Relaxed structures: Ge

Biaxial strain was applied to pure Ge in the (0001) plane. Positive strain is tensile. The atoms and the rest of the lattice relaxed, so that the only stress is the imposed one.

Ge (P63/mmc), -1% biaxial strain in the (0001) plane, relaxed in PBE (GPAW):
{"group": "P6_3/mmc", "cell": {"a": 4.024, "c": 6.717}, "sites": [["Ge", "4f", "1/3", "2/3", 0.5636]]}

Ge (P63/mmc), -2% biaxial strain in the (0001) plane, relaxed in PBE (GPAW):
{"group": "P6_3/mmc", "cell": {"a": 3.983, "c": 6.741}, "sites": [["Ge", "4f", "1/3", "2/3", 0.5645]]}

Ge (P63/mmc), -3% biaxial strain in the (0001) plane, relaxed in PBE (GPAW):
{"group": "P6_3/mmc", "cell": {"a": 3.942, "c": 6.762}, "sites": [["Ge", "4f", "1/3", "2/3", 0.5654]]}

Ge (P63/mmc), -3% biaxial strain in the (0001) plane, other dimensions held, relaxed in PBE (GPAW):
{"group": "P6_3/mmc", "cell": {"a": 3.942, "c": 6.699}, "sites": [["Ge", "4f", "1/3", "2/3", 0.5649]]}
